Computed properties of Mn3CoIr2Ge6 (Cmmm)

This crystal was built from MnCoGe2 (P6/mmm; itself made from FeGe by substitution) by replacing 66.7% of the Co by Ir in an ordered pattern.

Method
The geometry is from PBEsol (420 eV cutoff) under symmetry constraints. Values from the machine-learned potential MACE-MPA-0 follow a separate relaxation.

Computing times, on virtual CPUs of a shared Intel Xeon (Granite Rapids) server
Method | k-points | One run
PBEsol | 7×7×4 | 1.7 min on 6 CPUs
MACE-MPA-0 | n/a | under 1 s on 1 CPU
One run is the wall time to compute the 12-atom cell from scratch, at fixed geometry with those k-points, plus any analysis of its bands, orbitals and charges, which differs between methods.

A machine-learned potential finds that this structure, once disturbed, distorts and gains at least 38 meV per atom. The density of states is a broadened average over interpolated bands, and can be 20% or more from the value at the Fermi level itself. The formation energy's elemental references include antiferromagnetic fcc Mn. Bulk Mn3CoIr2Ge6 was computed with parallel spins. At its relaxed geometry under PBEsol, the lower of two antiparallel starts ends within 15 meV per magnetic atom, so the true order is left open.

Structure
The crystal is orthorhombic, Cmmm (No. 65), with a = 5.265 Å, b = 8.760 Å, c = 7.907 Å. Its sites are Mn 2c (0, 1/2, 1/2), 4f (1/4, 1/4, 1/2); Co 2b (0, 1/2, 0); Ir 4e (1/4, 1/4, 0); Ge 2a (0, 0, 0), 8n (0, 0.339, 0.253), 2d (0, 0, 1/2).

Properties
Property | PBEsol | MACE-MPA-0
Formation energy (eV/atom) | −0.145 | −0.137
Spin moment per atom (μB) | 0.44 | n/a
Volume per atom (Å³) | 15.19 | 15.57
Bulk modulus (GPa) | n/a | 139
Density of states within 0.4 eV of E_F (states/eV per atom) | 0.60 | n/a

It has no band gap in PBEsol, and the states at the Fermi level are mainly Mn d and Co d.

Stability
At 0 K, MACE-MPA-0 finds it unstable, with imaginary vibration at the zone centre (down to 113i cm⁻¹).